Relaxed structures: Zn2Cd2SeS3

In Zn2Cd2SeS3, every Cd atom was replaced by Hg or Pb. Each began in the structure of Zn2Cd2SeS3, and the atoms and the lattice relaxed within its symmetry.

Zn2Cd2SeS3 (P1), relaxed in HSE06 (our DFT code):
8
Lattice="3.8804 -0.0356 -0.0078 -0.0665 7.3761 -0.0196 -3.0095 0.01 6.3325" pbc="T T T"
Cd 1.039 4.328 0.53
S 2.997 2.778 1.179
Se 0.23 6.589 1.708
Zn 2.173 6.493 3.261
Cd -0.52 2.992 3.683
S 1.483 4.503 4.36
S -1.242 0.817 4.897
Zn 0.694 0.867 6.305

Zn2Cd2SeS3 (P1), relaxed in LDA (GPAW):
8
Lattice="3.7833 -0.0352 0.0138 -0.0662 7.1582 -0.0192 -2.8992 0.0104 6.179" pbc="T T T"
Cd 1.007 4.2 0.528
S 2.893 2.672 1.178
Se 0.26 6.417 1.675
Zn 2.15 6.299 3.194
Cd -0.49 2.901 3.603
S 1.439 4.389 4.282
S -1.162 0.776 4.788
Zn 0.724 0.845 6.155

Zn2Cd2SeS3 (P1), relaxed in r2SCAN+rVV10 (our DFT code):
8
Lattice="3.8383 -0.0386 0.0053 -0.0722 7.2973 -0.0237 -2.9556 0.009 6.2814" pbc="T T T"
Cd 1.052 4.296 0.536
S 2.96 2.728 1.184
Se 0.221 6.538 1.692
Zn 2.145 6.418 3.235
Cd -0.484 2.944 3.661
S 1.471 4.467 4.341
S -1.221 0.789 4.86
Zn 0.697 0.853 6.254

Zn2Hg2SeS3 (P1), relaxed in PBEsol (our DFT code):
8
Lattice="3.8319 0.2396 0.0034 0.4531 7.5243 -0.0293 -2.9526 -0.2065 6.2595" pbc="T T T"
Zn 3.665 1.153 0.021
Hg 1.579 4.692 0.428
S 3.44 3.175 1.138
Se 0.87 6.846 1.752
Zn -0.924 6.378 3.324
Hg -1.114 2.608 3.455
S 1.716 4.938 4.336
S -1.189 0.629 4.922

Zn2Hg2SeS3 (P1), relaxed in r2SCAN (our DFT code):
8
Lattice="3.8698 0.2278 0.0002 0.43 7.5939 -0.0533 -2.9858 -0.217 6.2987" pbc="T T T"
Zn 3.689 1.147 0.021
Hg 1.669 4.738 0.407
S -0.383 2.952 1.148
Se 0.8 6.884 1.727
Zn -1.029 6.457 3.3
Hg -1.135 2.623 3.475
S 1.744 4.96 4.361
S -1.225 0.628 4.951

Zn2Hg2SeS3 (P1), relaxed in r2SCAN+rVV10 (our DFT code):
8
Lattice="3.8282 0.2156 -0.0108 0.4062 7.5225 -0.085 -2.9705 -0.2334 6.2729" pbc="T T T"
Zn 3.645 1.13 0.014
Hg 1.708 4.7 0.348
S -0.342 2.939 1.154
Se 0.76 6.81 1.683
Zn -1.056 6.366 3.258
Hg -1.161 2.579 3.443
S 1.635 4.888 4.32
S -1.233 0.603 4.928

Zn2Pb2SeS3 (Pm), relaxed in PBEsol (our DFT code):
{"group": "Pm", "cell": {"a": 6.257, "b": 4.013, "c": 7.669, "beta": 91.01}, "sites": [["Pb", "1a", 0.9251, 0, 0.354], ["Pb", "1b", 0.4308, 0.5, 0.649], ["S", "1a", 0.1734, 0, 0.9202], ["S", "1a", 0.3713, 0, 0.4063], ["S", "1b", 0.8699, 0.5, 0.5956], ["Se", "1b", 0.6774, 0.5, 0.0776], ["Zn", "1a", 0.4577, 0, 0.1097], ["Zn", "1b", 0.9821, 0.5, 0.8876]]}

Zn2Pb2SeS3 (Pm), relaxed in r2SCAN (our DFT code):
{"group": "Pm", "cell": {"a": 6.367, "b": 4.029, "c": 7.734, "beta": 91.05}, "sites": [["Pb", "1a", 0.9293, 0, 0.3555], ["Pb", "1b", 0.4355, 0.5, 0.646], ["S", "1a", 0.1697, 0, 0.9257], ["S", "1a", 0.3702, 0, 0.4055], ["S", "1b", 0.8694, 0.5, 0.5961], ["Se", "1b", 0.6745, 0.5, 0.0739], ["Zn", "1a", 0.4579, 0, 0.1082], ["Zn", "1b", 0.9813, 0.5, 0.8891]]}

Zn2Pb2SeS3 (Pm), relaxed in LDA (GPAW):
{"group": "Pm", "cell": {"a": 6.198, "b": 3.96, "c": 7.548, "beta": 90.91}, "sites": [["Pb", "1a", 0.9276, 0, 0.3502], ["Pb", "1b", 0.4324, 0.5, 0.6526], ["S", "1a", 0.1709, 0, 0.9231], ["S", "1a", 0.3719, 0, 0.4077], ["S", "1b", 0.8702, 0.5, 0.5942], ["Se", "1b", 0.6751, 0.5, 0.075], ["Zn", "1a", 0.4575, 0, 0.1104], ["Zn", "1b", 0.9821, 0.5, 0.8867]]}

Zn2Pb2SeS3 (Pm), relaxed in OFR2 (VASP):
{"group": "Pm", "cell": {"a": 6.299, "b": 4.006, "c": 7.654, "beta": 90.94}, "sites": [["Pb", "1a", 0.9284, 0, 0.353], ["Pb", "1b", 0.4332, 0.5, 0.6497], ["S", "1a", 0.1719, 0, 0.922], ["S", "1a", 0.3702, 0, 0.407], ["S", "1b", 0.8687, 0.5, 0.5949], ["Se", "1b", 0.6763, 0.5, 0.0766], ["Zn", "1a", 0.458, 0, 0.1087], ["Zn", "1b", 0.9812, 0.5, 0.888]]}

Zn2Pb2SeS3 (Pm), relaxed in r2SCAN+rVV10 (our DFT code):
{"group": "Pm", "cell": {"a": 6.339, "b": 4.008, "c": 7.667, "beta": 90.95}, "sites": [["Pb", "1a", 0.9307, 0, 0.3516], ["Pb", "1b", 0.4361, 0.5, 0.6502], ["S", "1a", 0.169, 0, 0.926], ["S", "1a", 0.3708, 0, 0.4075], ["S", "1b", 0.8698, 0.5, 0.5942], ["Se", "1b", 0.6734, 0.5, 0.073], ["Zn", "1a", 0.4571, 0, 0.1097], ["Zn", "1b", 0.9807, 0.5, 0.8878]]}

Zn2Hg2SeS3 (P1), held on the lattice of Zn2Cd2SeS3, relaxed in HSE06 (our DFT code):
8
Lattice="3.8803 -0.0357 -0.0076 -0.0667 7.3761 -0.0196 -3.0091 0.0101 6.3327" pbc="T T T"
Hg 1.032 4.367 0.537
S 2.957 2.763 1.174
Se 0.261 6.615 1.718
Zn 2.198 6.476 3.261
Hg -0.544 2.96 3.673
S 1.447 4.515 4.362
S -1.215 0.792 4.905
Zn 0.718 0.877 6.296

Zn2Hg2SeS3 (P1), held on the lattice of Zn2Cd2SeS3, relaxed in PBEsol (our DFT code):
8
Lattice="3.8336 -0.0364 0.0074 -0.0684 7.2648 -0.0194 -2.9486 0.0111 6.2565" pbc="T T T"
Hg 1.028 4.296 0.55
S 2.902 2.69 1.178
Se 0.27 6.537 1.7
Zn 2.185 6.378 3.224
Hg -0.505 2.92 3.644
S 1.428 4.469 4.33
S -1.179 0.768 4.849
Zn 0.733 0.864 6.212

Zn2Hg2SeS3 (P1), held on the lattice of Zn2Cd2SeS3, relaxed in r2SCAN (our DFT code):
8
Lattice="3.8613 -0.0372 -0.004 -0.0694 7.349 -0.0231 -2.9886 0.0083 6.3053" pbc="T T T"
Hg 1.067 4.36 0.552
S 2.948 2.727 1.171
Se 0.233 6.605 1.704
Zn 2.164 6.455 3.235
Hg -0.497 2.942 3.67
S 1.449 4.518 4.348
S -1.23 0.773 4.881
Zn 0.698 0.864 6.255

Zn2Hg2SeS3 (P1), held on the lattice of Zn2Cd2SeS3, relaxed in r2SCAN+rVV10 (our DFT code):
8
Lattice="3.8384 -0.0386 0.0049 -0.0723 7.298 -0.0239 -2.9563 0.0089 6.2812" pbc="T T T"
Hg 1.071 4.327 0.558
S 2.915 2.695 1.184
Se 0.236 6.564 1.693
Zn 2.155 6.408 3.224
Hg -0.468 2.924 3.661
S 1.437 4.492 4.35
S -1.211 0.768 4.858
Zn 0.704 0.856 6.231
